Relaxed structures: Au3CuSn4

Biaxial strain was applied to Au3CuSn4 in the (001) plane. Positive strain is tensile. Indices refer to the conventional cell of the ordered crystal (C2/m). On the hexagonal axes of the simpler crystal in which Cu and Au aren't told apart, (001) is of the type {10-11}. The atoms and the rest of the lattice relaxed, so that the only stress is the imposed one.

Au3CuSn4 (C2/m), relaxed in r2SCAN (VASP):
{"group": "C2/m", "cell": {"a": 13.154, "b": 4.336, "c": 7.438, "beta": 124.33}, "sites": [["Au", "2d", 0, 0.5, 0.5], ["Au", "4i", 0.2406, 0, 0.2305], ["Cu", "2a", 0, 0, 0], ["Sn", "4i", 0.114, 0.5, 0.9535], ["Sn", "4i", 0.1257, 0, 0.4582]]}

Au3CuSn4 (C2/m), relaxed in optB88-vdW (SIESTA):
{"group": "C2/m", "cell": {"a": 13.377, "b": 4.396, "c": 7.539, "beta": 124.23}, "sites": [["Au", "2d", 0, 0.5, 0.5], ["Au", "4i", 0.2415, 0, 0.2311], ["Cu", "2a", 0, 0, 0], ["Sn", "4i", 0.1136, 0.5, 0.9537], ["Sn", "4i", 0.126, 0, 0.4577]]}

Au3CuSn4 (C2/m), -2% biaxial strain in the (001) plane, relaxed in r2SCAN (VASP):
{"group": "C2/m", "cell": {"a": 12.888, "b": 4.25, "c": 7.536, "beta": 123.32}, "sites": [["Au", "2d", 0, 0.5, 0.5], ["Au", "4i", 0.2406, 0, 0.2299], ["Cu", "2a", 0, 0, 0], ["Sn", "4i", 0.1134, 0.5, 0.9477], ["Sn", "4i", 0.1261, 0, 0.4541]]}

Au3CuSn4 (C2/m), -2% biaxial strain in the (001) plane, relaxed in PBEsol (VASP):
{"group": "C2/m", "cell": {"a": 12.788, "b": 4.225, "c": 7.5, "beta": 123.49}, "sites": [["Au", "2d", 0, 0.5, 0.5], ["Au", "4i", 0.2412, 0, 0.2303], ["Cu", "2a", 0, 0, 0], ["Sn", "4i", 0.1136, 0.5, 0.948], ["Sn", "4i", 0.1263, 0, 0.4538]]}

Au3CuSn4 (C2/m), -2% biaxial strain in the (001) plane, relaxed in optB88-vdW (SIESTA):
{"group": "C2/m", "cell": {"a": 13.109, "b": 4.31, "c": 7.663, "beta": 123.38}, "sites": [["Au", "2d", 0, 0.5, 0.5], ["Au", "4i", 0.2411, 0, 0.2301], ["Cu", "2a", 0, 0, 0], ["Sn", "4i", 0.1128, 0.5, 0.9467], ["Sn", "4i", 0.1265, 0, 0.4541]]}

Au3CuSn4 (C2/m), -1% biaxial strain in the (001) plane, relaxed in r2SCAN (VASP):
{"group": "C2/m", "cell": {"a": 13.022, "b": 4.294, "c": 7.483, "beta": 123.82}, "sites": [["Au", "2d", 0, 0.5, 0.5], ["Au", "4i", 0.2406, 0, 0.2301], ["Cu", "2a", 0, 0, 0], ["Sn", "4i", 0.1137, 0.5, 0.9505], ["Sn", "4i", 0.1259, 0, 0.4563]]}

Au3CuSn4 (C2/m), -1% biaxial strain in the (001) plane, relaxed in PBEsol (VASP):
{"group": "C2/m", "cell": {"a": 12.92, "b": 4.268, "c": 7.445, "beta": 123.95}, "sites": [["Au", "2d", 0, 0.5, 0.5], ["Au", "4i", 0.2413, 0, 0.2305], ["Cu", "2a", 0, 0, 0], ["Sn", "4i", 0.1138, 0.5, 0.9508], ["Sn", "4i", 0.1261, 0, 0.4557]]}

Au3CuSn4 (C2/m), -1% biaxial strain in the (001) plane, relaxed in optB88-vdW (SIESTA):
{"group": "C2/m", "cell": {"a": 13.245, "b": 4.354, "c": 7.594, "beta": 123.79}, "sites": [["Au", "2d", 0, 0.5, 0.5], ["Au", "4i", 0.2414, 0, 0.2305], ["Cu", "2a", 0, 0, 0], ["Sn", "4i", 0.1132, 0.5, 0.9503], ["Sn", "4i", 0.1262, 0, 0.4557]]}

Au3CuSn4 (C2/m), +1% biaxial strain in the (001) plane, relaxed in r2SCAN (VASP):
{"group": "C2/m", "cell": {"a": 13.073, "b": 4.38, "c": 7.4, "beta": 123.48}, "sites": [["Au", "2d", 0, 0.5, 0.5], ["Au", "4i", 0.2406, 0, 0.2504], ["Cu", "2a", 0, 0, 0], ["Sn", "4i", 0.1141, 0.5, 0.2718], ["Sn", "4i", 0.1255, 0, 0.7909]]}

Au3CuSn4 (C2/m), +1% biaxial strain in the (001) plane, relaxed in PBEsol (VASP):
{"group": "C2/m", "cell": {"a": 12.968, "b": 4.354, "c": 7.357, "beta": 123.56}, "sites": [["Au", "2d", 0, 0.5, 0.5], ["Au", "4i", 0.2413, 0, 0.2515], ["Cu", "2a", 0, 0, 0], ["Sn", "4i", 0.1143, 0.5, 0.272], ["Sn", "4i", 0.1257, 0, 0.792]]}

Au3CuSn4 (C2/m), +1% biaxial strain in the (001) plane, relaxed in optB88-vdW (SIESTA):
{"group": "C2/m", "cell": {"a": 13.286, "b": 4.442, "c": 7.492, "beta": 123.27}, "sites": [["Au", "2d", 0, 0.5, 0.5], ["Au", "4i", 0.2415, 0, 0.2513], ["Cu", "2a", 0, 0, 0], ["Sn", "4i", 0.1136, 0.5, 0.2701], ["Sn", "4i", 0.1256, 0, 0.7914]]}

Au3CuSn4 (C2/m), +2% biaxial strain in the (001) plane, relaxed in r2SCAN (VASP):
{"group": "C2/m", "cell": {"a": 12.969, "b": 4.424, "c": 7.367, "beta": 122.49}, "sites": [["Au", "2d", 0, 0.5, 0.5], ["Au", "4i", 0.2407, 0, 0.2497], ["Cu", "2a", 0, 0, 0], ["Sn", "4i", 0.114, 0.5, 0.2686], ["Sn", "4i", 0.1251, 0, 0.7884]]}

Au3CuSn4 (C2/m), +2% biaxial strain in the (001) plane, relaxed in PBEsol (VASP):
{"group": "C2/m", "cell": {"a": 12.866, "b": 4.397, "c": 7.326, "beta": 122.58}, "sites": [["Au", "2d", 0, 0.5, 0.5], ["Au", "4i", 0.2414, 0, 0.2508], ["Cu", "2a", 0, 0, 0], ["Sn", "4i", 0.1144, 0.5, 0.2692], ["Sn", "4i", 0.1253, 0, 0.7897]]}

Au3CuSn4 (C2/m), +2% biaxial strain in the (001) plane, relaxed in optB88-vdW (SIESTA):
{"group": "C2/m", "cell": {"a": 13.186, "b": 4.486, "c": 7.455, "beta": 122.27}, "sites": [["Au", "2d", 0, 0.5, 0.5], ["Au", "4i", 0.2416, 0, 0.2503], ["Cu", "2a", 0, 0, 0], ["Sn", "4i", 0.1138, 0.5, 0.2671], ["Sn", "4i", 0.125, 0, 0.7888]]}

Au3CuSn4 (C2/m), +2% biaxial strain in the (001) plane, other dimensions held, relaxed in r2SCAN (VASP):
{"group": "C2/m", "cell": {"a": 13.21, "b": 4.424, "c": 7.485, "beta": 123.55}, "sites": [["Au", "2d", 0, 0.5, 0.5], ["Au", "4i", 0.24, 0, 0.2491], ["Cu", "2a", 0, 0, 0], ["Sn", "4i", 0.115, 0.5, 0.2737], ["Sn", "4i", 0.1255, 0, 0.7905]]}

Au3CuSn4 (C2/m), +2% biaxial strain in the (001) plane, other dimensions held, relaxed in PBEsol (VASP):
{"group": "C2/m", "cell": {"a": 13.103, "b": 4.397, "c": 7.444, "beta": 123.64}, "sites": [["Au", "2d", 0, 0.5, 0.5], ["Au", "4i", 0.2409, 0, 0.25], ["Cu", "2a", 0, 0, 0], ["Sn", "4i", 0.1153, 0.5, 0.2741], ["Sn", "4i", 0.1256, 0, 0.7916]]}

Au3CuSn4 (C2/m), +2% biaxial strain in the (001) plane, other dimensions held, relaxed in optB88-vdW (SIESTA):
{"group": "C2/m", "cell": {"a": 13.426, "b": 4.486, "c": 7.584, "beta": 123.39}, "sites": [["Au", "2d", 0, 0.5, 0.5], ["Au", "4i", 0.2411, 0, 0.2495], ["Cu", "2a", 0, 0, 0], ["Sn", "4i", 0.1146, 0.5, 0.2722], ["Sn", "4i", 0.1253, 0, 0.7908]]}
